Computed properties of Ta2NbAsP2 (Cc)

Ta2NbAsP2 was derived from Nb3AsP2 (Fdd2; itself made from NbP by substitution) by replacing 66.7% of the Nb by Ta in an ordered pattern.

Method
Our DFT code relaxed the cell in r2SCAN, with our DFT code's soft PAW datasets, plane waves to 500 eV, Gaussian smearing of 0.02 eV. A copy was also relaxed with PBEsol (our DFT code) and the machine-learned potential PET-MAD-S 1.6.

Computing times, on virtual CPUs of a shared AMD EPYC server
Method | k-points | One run
r2SCAN (our DFT code) | 6×6×6 | 2.6 min on 1 CPU
r2SCAN (VASP) | 6×6×6 | not given
PBEsol (our DFT code) | 6×6×6 | 87 s on 1 CPU
r2SCAN+SOC (our DFT code) | 6×6×6 | 3.6 min on 2 CPUs
TPSSh (VASP) | 3×3×3 | not given
HSE06 (VASP) | 3×3×3 | not given
PET-MAD-S 1.6 | n/a | under 1 s on 1 CPU
One run is the wall time to compute the 12-atom cell from scratch, at fixed geometry with those k-points, plus any analysis of its bands, orbitals and charges, which differs between methods.

The formation energy's elemental references include orthorhombic P.

Structure
The crystal is monoclinic (Cc). Its primitive cell in extended XYZ format, in Å:
12
Lattice="-4.7663 0 0 2.3831 0.0019 5.7589 2.3831 7.1443 0.0024" pbc="T T T"
P -0.022 2.362 0.969
P 1.174 1.21 3.839
P 1.214 5.935 3.85
P -2.366 4.781 0.961
As -2.381 0.001 0.973
As -1.193 3.574 3.853
Ta -2.417 2.41 1.903
Ta 2.384 7.143 1.956
Ta 3.608 5.983 4.784
Ta 1.191 3.572 4.834
Nb -1.223 1.167 4.787
Nb 0.032 4.738 1.909

Stability
At 0 K, r2SCAN finds no imaginary vibration at the zone centre.

Properties
Formation energy (eV/atom): r2SCAN gives −0.921, PBEsol gives −0.914, PET-MAD-S 1.6 gives −0.916
Volume per atom (Å³): r2SCAN gives 16.34, PBEsol gives 16.00, PET-MAD-S 1.6 gives 16.34
Bulk modulus (GPa): PBEsol gives 204, PET-MAD-S 1.6 gives 169
Shear modulus (GPa): PBEsol gives 116, PET-MAD-S 1.6 gives 102

It has no band gap in r2SCAN. GAM in the program VASP disagrees on the formation energy, giving −0.488 eV/atom.